Crystal record: Ag2ZnHgAs2S6 (P1)

This crystal was built from AgHgAsS3 (Cc) by replacing 50% of the Hg by Cd in an ordered pattern, then replacing Cd by Zn.

How was it computed?
VASP relaxed the cell in r2SCAN, with PBE PAW potentials (S, Zn, As, Ag, Hg), a 500 eV cutoff, Gaussian smearing of 0.1 eV. That geometry also served for the hybrid HSE06@PBE (GPAW). A copy was also relaxed with PBEsol (VASP).

Computing times, on virtual CPUs of a shared Intel Xeon server
Method | k-points | One run
r2SCAN (VASP) | 6×6×5 | not given
r2SCAN (GPAW) | 6×6×5 | 19 min on 8 CPUs
PBEsol (VASP) | 6×6×5 | not given
r2SCAN+D3(BJ) (VASP) | 6×6×5 | not given
HSE06@PBE (GPAW) | 4×4×3 | 9.5 min on 8 CPUs
One run is the wall time to compute the 12-atom cell from scratch, at fixed geometry with those k-points, plus any analysis of its bands, orbitals and charges, which differs between methods.

Spin-orbit coupling is left out of the properties listed below, though the crystal holds Hg. The formation energy's elemental references include the S8 molecule.

What does the calculation predict?
Method | Band gap (eV) | Formation energy (eV/atom) | Volume per atom (Å³) | Harmonic-mean electron mass (m_e)
r2SCAN | 1.77 | −0.301 | 21.89 | 0.572
HSE06@PBE | 2.35 | n/a | n/a | n/a
PBEsol | 1.39 | −0.234 | 20.86 | 0.574

In r2SCAN the gap is indirect; the valence edge is mainly S p and Ag d.

What is known of its stability?
At 0 K, the machine-learned potential PET-OMat-S finds no imaginary vibration in a supercell of 48 atoms.

Where are the atoms?
The crystal is triclinic (P1). Its primitive cell in extended XYZ format, in Å:
12
Lattice="3.3161 -5.5994 0.0396 3.2997 5.5896 -0.0267 -3.1339 -0.0354 7.0913" pbc="T T T"
S -0.326 4.057 6.55
S 1.227 -4.307 3.156
S 1.515 3.072 3.538
S 1.462 -0.211 2.928
S 0.093 0.267 6.44
S -0.13 -3.159 6.842
As 0.97 -1.585 5.507
As 2.536 1.585 2.11
Ag 1.038 -5.287 5.501
Ag 2.493 5.223 1.691
Zn 1.062 2.257 5.713
Hg 2.658 -2.227 2.112